Relaxed structures: ZrSiC2

One point defect at a time was put into ZrSiC2: C vacancy (next to 4 Zr); C vacancy (next to 1 Si and 3 Zr). The perfect cell has 32 atoms. Its lattice was held, and the atoms relaxed.

A neutral C vacancy (next to 4 Zr) in ZrSiC2 (P3m1), 32-atom cell, spin-polarized, relaxed in r2SCAN (VASP):
{"group": "P3m1", "cell": {"a": 6.637, "c": 11.203}, "sites": [["C", "1b", "1/3", "2/3", 0.0281], ["C", "1b", "1/3", "2/3", 0.4707], ["C", "1c", "2/3", "1/3", 0.2482], ["C", "3d", 0.1667, 0.3333, 0.2483], ["C", "3d", 0.33, 0.165, 0.4687], ["C", "3d", 0.3344, 0.1672, 0.0262], ["C", "3d", 0.5034, 0.0068, 0.7511], ["Si", "1b", "1/3", "2/3", 0.3013], ["Si", "1c", "2/3", "1/3", 0.0761], ["Si", "3d", 0.1664, 0.3329, 0.0765], ["Si", "3d", 0.3332, 0.1666, 0.3004], ["Zr", "1a", 0, 0, 0.5502], ["Zr", "1b", "1/3", "2/3", 0.8286], ["Zr", "3d", 0.3187, 0.1594, 0.8245], ["Zr", "3d", 0.5004, 0.0008, 0.5516]]}

A neutral C vacancy (next to 4 Zr) in ZrSiC2 (P3m1), 32-atom cell, spin-polarized, relaxed in PBE (VASP):
{"group": "P3m1", "cell": {"a": 6.652, "c": 11.245}, "sites": [["C", "1b", "1/3", "2/3", 0.028], ["C", "1b", "1/3", "2/3", 0.4708], ["C", "1c", "2/3", "1/3", 0.2481], ["C", "3d", 0.1666, 0.3333, 0.2481], ["C", "3d", 0.3293, 0.1646, 0.4687], ["C", "3d", 0.3343, 0.1671, 0.026], ["C", "3d", 0.5034, 0.0069, 0.7511], ["Si", "1b", "1/3", "2/3", 0.301], ["Si", "1c", "2/3", "1/3", 0.0757], ["Si", "3d", 0.1665, 0.333, 0.076], ["Si", "3d", 0.333, 0.1665, 0.3001], ["Zr", "1a", 0, 0, 0.5516], ["Zr", "1b", "1/3", "2/3", 0.8289], ["Zr", "3d", 0.3199, 0.16, 0.8247], ["Zr", "3d", 0.5005, 0.001, 0.5521]]}

A neutral C vacancy (next to 1 Si and 3 Zr) in ZrSiC2 (P3m1), 32-atom cell, relaxed in r2SCAN (VASP):
{"group": "P3m1", "cell": {"a": 6.637, "c": 11.203}, "sites": [["C", "1a", 0, 0, 0.0243], ["C", "1b", "1/3", "2/3", 0.2521], ["C", "1c", "2/3", "1/3", 0.7565], ["C", "3d", 0.0014, 0.5007, 0.0298], ["C", "3d", 0.1691, 0.3383, 0.7383], ["C", "3d", 0.3335, 0.1667, 0.2512], ["C", "3d", 0.5029, 0.0057, 0.473], ["Si", "1a", 0, 0, 0.3044], ["Si", "1b", "1/3", "2/3", 0.0797], ["Si", "3d", 0.0003, 0.5002, 0.3036], ["Si", "3d", 0.3316, 0.1658, 0.0772], ["Zr", "1a", 0, 0, 0.8128], ["Zr", "1c", "2/3", "1/3", 0.5598], ["Zr", "3d", 0.0052, 0.5026, 0.8259], ["Zr", "3d", 0.1582, 0.3165, 0.5454]]}

A neutral C vacancy (next to 1 Si and 3 Zr) in ZrSiC2 (P3m1), 32-atom cell, relaxed in PBE (VASP):
{"group": "P3m1", "cell": {"a": 6.652, "c": 11.245}, "sites": [["C", "1a", 0, 0, 0.0243], ["C", "1b", "1/3", "2/3", 0.252], ["C", "1c", "2/3", "1/3", 0.7568], ["C", "3d", 0.0013, 0.5007, 0.0297], ["C", "3d", 0.1688, 0.3376, 0.7381], ["C", "3d", 0.3333, 0.1667, 0.2512], ["C", "3d", 0.5029, 0.0058, 0.473], ["Si", "1a", 0, 0, 0.3046], ["Si", "1b", "1/3", "2/3", 0.0791], ["Si", "3d", 0.0006, 0.5003, 0.3032], ["Si", "3d", 0.3316, 0.1658, 0.0768], ["Zr", "1a", 0, 0, 0.8134], ["Zr", "1c", "2/3", "1/3", 0.5604], ["Zr", "3d", 0.0056, 0.5028, 0.826], ["Zr", "3d", 0.1589, 0.3178, 0.5461]]}
